Relaxed structures: HfVS4

In HfVS4, one Hf atom in 4 was replaced by Nb or Ta. All runs used one cell of 24 atoms, in which the atoms and the lattice relaxed.

HfVS4 (P-3m1), spin-polarized, relaxed in PBE+D3(BJ) (GPAW):
{"group": "P-3m1", "cell": {"a": 3.44, "c": 11.157}, "sites": [["Hf", "1b", 0, 0, 0.5], ["S", "2d", "1/3", "2/3", 0.3625], ["S", "2d", "1/3", "2/3", 0.879], ["V", "1a", 0, 0, 0]]}

Nb substituting for Hf in HfVS4 (P-3m1), 1 in 4, spin-polarized, relaxed in PBE+D3(BJ) (GPAW):
{"group": "P-3m1", "cell": {"a": 6.786, "c": 11.171}, "sites": [["Hf", "3f", 0, 0.5, 0.5], ["Nb", "1b", 0, 0, 0.5], ["S", "2d", "1/3", "2/3", 0.3608], ["S", "2d", "1/3", "2/3", 0.8775], ["S", "6i", 0.1632, 0.3264, 0.6382], ["S", "6i", 0.1665, 0.333, 0.1226], ["V", "1a", 0, 0, 0], ["V", "3e", 0, 0.5, 0]]}

Ta substituting for Hf in HfVS4 (P-3m1), 1 in 4, spin-polarized, relaxed in PBE+D3(BJ) (GPAW):
{"group": "P-3m1", "cell": {"a": 6.793, "c": 11.192}, "sites": [["Hf", "3f", 0, 0.5, 0.5], ["S", "2d", "1/3", "2/3", 0.3612], ["S", "2d", "1/3", "2/3", 0.8778], ["S", "6i", 0.1627, 0.3254, 0.6377], ["S", "6i", 0.1665, 0.3331, 0.1222], ["Ta", "1b", 0, 0, 0.5], ["V", "1a", 0, 0, 0], ["V", "3e", 0, 0.5, 0]]}
